Relaxed structures: Sc3InN4

Biaxial strain was applied to Sc3InN4 in the (010) plane. Positive strain is tensile. The atoms and the rest of the lattice relaxed, so that the only stress is the imposed one.

Sc3InN4 (Pmmm), relaxed in SCAN+rVV10 (VASP):
{"group": "Pmmm", "cell": {"a": 3.211, "b": 4.543, "c": 6.395}, "sites": [["In", "1h", 0.5, 0.5, 0.5], ["N", "1b", 0.5, 0, 0], ["N", "1d", 0.5, 0, 0.5], ["N", "2r", 0, 0.5, 0.2397], ["Sc", "1f", 0.5, 0.5, 0], ["Sc", "2q", 0, 0, 0.2492]]}

Sc3InN4 (Pmmm), -2.4% biaxial strain in the (010) plane, relaxed in r2SCAN (VASP):
{"group": "Pmmm", "cell": {"a": 3.147, "b": 4.638, "c": 6.263}, "sites": [["In", "1h", 0.5, 0.5, 0.5], ["N", "1b", 0.5, 0, 0], ["N", "1d", 0.5, 0, 0.5], ["N", "2r", 0, 0.5, 0.2408], ["Sc", "1f", 0.5, 0.5, 0], ["Sc", "2q", 0, 0, 0.2492]]}

Sc3InN4 (Pmmm), -2.4% biaxial strain in the (010) plane, relaxed in PBEsol (Quantum ESPRESSO):
{"group": "Pmmm", "cell": {"a": 3.123, "b": 4.6, "c": 6.212}, "sites": [["In", "1h", 0.5, 0.5, 0.5], ["N", "1b", 0.5, 0, 0], ["N", "1d", 0.5, 0, 0.5], ["N", "2r", 0, 0.5, 0.239], ["Sc", "1f", 0.5, 0.5, 0], ["Sc", "2q", 0, 0, 0.249]]}

Sc3InN4 (Pmmm), -2.4% biaxial strain in the (010) plane, relaxed in SCAN+rVV10 (VASP):
{"group": "Pmmm", "cell": {"a": 3.134, "b": 4.625, "c": 6.242}, "sites": [["In", "1h", 0.5, 0.5, 0.5], ["N", "1b", 0.5, 0, 0], ["N", "1d", 0.5, 0, 0.5], ["N", "2r", 0, 0.5, 0.2408], ["Sc", "1f", 0.5, 0.5, 0], ["Sc", "2q", 0, 0, 0.2494]]}

Sc3InN4 (Pmmm), -1.2% biaxial strain in the (010) plane, relaxed in r2SCAN (VASP):
{"group": "Pmmm", "cell": {"a": 3.186, "b": 4.596, "c": 6.34}, "sites": [["In", "1h", 0.5, 0.5, 0.5], ["N", "1b", 0.5, 0, 0], ["N", "1d", 0.5, 0, 0.5], ["N", "2r", 0, 0.5, 0.2403], ["Sc", "1f", 0.5, 0.5, 0], ["Sc", "2q", 0, 0, 0.249]]}

Sc3InN4 (Pmmm), -1.2% biaxial strain in the (010) plane, relaxed in PBEsol (Quantum ESPRESSO):
{"group": "Pmmm", "cell": {"a": 3.162, "b": 4.561, "c": 6.288}, "sites": [["In", "1h", 0.5, 0.5, 0.5], ["N", "1b", 0.5, 0, 0], ["N", "1d", 0.5, 0, 0.5], ["N", "2r", 0, 0.5, 0.2384], ["Sc", "1f", 0.5, 0.5, 0], ["Sc", "2q", 0, 0, 0.2487]]}

Sc3InN4 (Pmmm), -1.2% biaxial strain in the (010) plane, relaxed in SCAN+rVV10 (VASP):
{"group": "Pmmm", "cell": {"a": 3.173, "b": 4.582, "c": 6.318}, "sites": [["In", "1h", 0.5, 0.5, 0.5], ["N", "1b", 0.5, 0, 0], ["N", "1d", 0.5, 0, 0.5], ["N", "2r", 0, 0.5, 0.2403], ["Sc", "1f", 0.5, 0.5, 0], ["Sc", "2q", 0, 0, 0.2494]]}

Sc3InN4 (Pmmm), +1.2% biaxial strain in the (010) plane, relaxed in r2SCAN (VASP):
{"group": "Pmmm", "cell": {"a": 3.263, "b": 4.52, "c": 6.494}, "sites": [["In", "1h", 0.5, 0.5, 0.5], ["N", "1b", 0.5, 0, 0], ["N", "1d", 0.5, 0, 0.5], ["N", "2r", 0, 0.5, 0.2391], ["Sc", "1f", 0.5, 0.5, 0], ["Sc", "2q", 0, 0, 0.2483]]}

Sc3InN4 (Pmmm), +1.2% biaxial strain in the (010) plane, relaxed in PBEsol (Quantum ESPRESSO):
{"group": "Pmmm", "cell": {"a": 3.239, "b": 4.486, "c": 6.441}, "sites": [["In", "1h", 0.5, 0.5, 0.5], ["N", "1b", 0.5, 0, 0], ["N", "1d", 0.5, 0, 0.5], ["N", "2r", 0, 0.5, 0.237], ["Sc", "1f", 0.5, 0.5, 0], ["Sc", "2q", 0, 0, 0.2479]]}

Sc3InN4 (Pmmm), +1.2% biaxial strain in the (010) plane, relaxed in SCAN+rVV10 (VASP):
{"group": "Pmmm", "cell": {"a": 3.25, "b": 4.506, "c": 6.472}, "sites": [["In", "1h", 0.5, 0.5, 0.5], ["N", "1b", 0.5, 0, 0], ["N", "1d", 0.5, 0, 0.5], ["N", "2r", 0, 0.5, 0.2389], ["Sc", "1f", 0.5, 0.5, 0], ["Sc", "2q", 0, 0, 0.2488]]}

Sc3InN4 (Pmmm), +2.4% biaxial strain in the (010) plane, relaxed in r2SCAN (VASP):
{"group": "Pmmm", "cell": {"a": 3.302, "b": 4.485, "c": 6.571}, "sites": [["In", "1h", 0.5, 0.5, 0.5], ["N", "1b", 0.5, 0, 0], ["N", "1d", 0.5, 0, 0.5], ["N", "2r", 0, 0.5, 0.2385], ["Sc", "1f", 0.5, 0.5, 0], ["Sc", "2q", 0, 0, 0.2479]]}

Sc3InN4 (Pmmm), +2.4% biaxial strain in the (010) plane, relaxed in PBEsol (Quantum ESPRESSO):
{"group": "Pmmm", "cell": {"a": 3.277, "b": 4.453, "c": 6.518}, "sites": [["In", "1h", 0.5, 0.5, 0.5], ["N", "1b", 0.5, 0, 0], ["N", "1d", 0.5, 0, 0.5], ["N", "2r", 0, 0.5, 0.2362], ["Sc", "1f", 0.5, 0.5, 0], ["Sc", "2q", 0, 0, 0.2474]]}

Sc3InN4 (Pmmm), +2.4% biaxial strain in the (010) plane, relaxed in SCAN+rVV10 (VASP):
{"group": "Pmmm", "cell": {"a": 3.288, "b": 4.468, "c": 6.549}, "sites": [["In", "1h", 0.5, 0.5, 0.5], ["N", "1b", 0.5, 0, 0], ["N", "1d", 0.5, 0, 0.5], ["N", "2r", 0, 0.5, 0.238], ["Sc", "1f", 0.5, 0.5, 0], ["Sc", "2q", 0, 0, 0.2481]]}

Sc3InN4 (Pmmm), +2.4% biaxial strain in the (010) plane, other dimensions held, relaxed in r2SCAN (VASP):
{"group": "Pmmm", "cell": {"a": 3.302, "b": 4.557, "c": 6.571}, "sites": [["In", "1h", 0.5, 0.5, 0.5], ["N", "1b", 0.5, 0, 0], ["N", "1d", 0.5, 0, 0.5], ["N", "2r", 0, 0.5, 0.2389], ["Sc", "1f", 0.5, 0.5, 0], ["Sc", "2q", 0, 0, 0.2481]]}

Sc3InN4 (Pmmm), +2.4% biaxial strain in the (010) plane, other dimensions held, relaxed in PBEsol (Quantum ESPRESSO):
{"group": "Pmmm", "cell": {"a": 3.277, "b": 4.522, "c": 6.518}, "sites": [["In", "1h", 0.5, 0.5, 0.5], ["N", "1b", 0.5, 0, 0], ["N", "1d", 0.5, 0, 0.5], ["N", "2r", 0, 0.5, 0.2367], ["Sc", "1f", 0.5, 0.5, 0], ["Sc", "2q", 0, 0, 0.2477]]}

Sc3InN4 (Pmmm), +2.4% biaxial strain in the (010) plane, other dimensions held, relaxed in SCAN+rVV10 (VASP):
{"group": "Pmmm", "cell": {"a": 3.288, "b": 4.543, "c": 6.549}, "sites": [["In", "1h", 0.5, 0.5, 0.5], ["N", "1b", 0.5, 0, 0], ["N", "1d", 0.5, 0, 0.5], ["N", "2r", 0, 0.5, 0.2383], ["Sc", "1f", 0.5, 0.5, 0], ["Sc", "2q", 0, 0, 0.2481]]}
